Relaxed structures: GeO2

Films of GeO2 with (001) faces were cut to different thicknesses. Each has the bulk's composition, and bare surfaces. The in-plane lattice was held at the bulk's, and all atoms relaxed.

The (001) surface of GeO2 (P41212), 7.2 Å film, relaxed in PBEsol (GPAW):
12
Lattice="4.9546 0 0 0 4.9546 0 0 0 18.9984" pbc="T T F"
O 1.431 0.81 6.229
O 4.139 3.864 7.122
Ge 0.849 4.473 7.083
O 1.604 3.445 8.325
Ge 3.352 3.24 8.579
O 3.616 1.508 8.868
O 3.816 3.986 10.13
Ge 4.08 0.763 10.419
O 0.874 0.968 10.673
O 3.293 1.387 11.876
Ge 1.628 1.996 11.915
O 1.046 3.287 12.769
